Relaxed structures: MoIr

In MoIr, every Ir atom was replaced by Cu, Rh or Pt. Each began in the structure of MoIr, and the atoms and the lattice relaxed within its symmetry.

MoIr (P4/mmm), relaxed in LDA (Quantum ESPRESSO):
{"group": "P4/mmm", "cell": {"a": 2.72, "c": 3.864}, "sites": [["Ir", "1d", 0.5, 0.5, 0.5], ["Mo", "1a", 0, 0, 0]]}

MoCu (P4/mmm), relaxed in PBEsol (VASP):
{"group": "P4/mmm", "cell": {"a": 2.564, "c": 4.07}, "sites": [["Cu", "1d", 0.5, 0.5, 0.5], ["Mo", "1a", 0, 0, 0]]}

MoCu (P4/mmm), relaxed in LDA (Quantum ESPRESSO):
{"group": "P4/mmm", "cell": {"a": 2.542, "c": 4.018}, "sites": [["Cu", "1d", 0.5, 0.5, 0.5], ["Mo", "1a", 0, 0, 0]]}

MoRh (P4/mmm), relaxed in LDA (Quantum ESPRESSO):
{"group": "P4/mmm", "cell": {"a": 2.697, "c": 3.848}, "sites": [["Mo", "1a", 0, 0, 0], ["Rh", "1d", 0.5, 0.5, 0.5]]}

MoPt (P4/mmm), relaxed in LDA (Quantum ESPRESSO):
{"group": "P4/mmm", "cell": {"a": 2.68, "c": 4.068}, "sites": [["Mo", "1a", 0, 0, 0], ["Pt", "1d", 0.5, 0.5, 0.5]]}

MoCu (P4/mmm), held on the lattice of MoIr, relaxed in r2SCAN (VASP):
{"group": "P4/mmm", "cell": {"a": 2.753, "c": 3.907}, "sites": [["Cu", "1d", 0.5, 0.5, 0.5], ["Mo", "1a", 0, 0, 0]]}

MoCu (P4/mmm), held on the lattice of MoIr, relaxed in PBEsol (VASP):
{"group": "P4/mmm", "cell": {"a": 2.737, "c": 3.887}, "sites": [["Cu", "1d", 0.5, 0.5, 0.5], ["Mo", "1a", 0, 0, 0]]}

MoCu (P4/mmm), held on the lattice of MoIr, relaxed in LDA (Quantum ESPRESSO):
{"group": "P4/mmm", "cell": {"a": 2.72, "c": 3.864}, "sites": [["Cu", "1d", 0.5, 0.5, 0.5], ["Mo", "1a", 0, 0, 0]]}
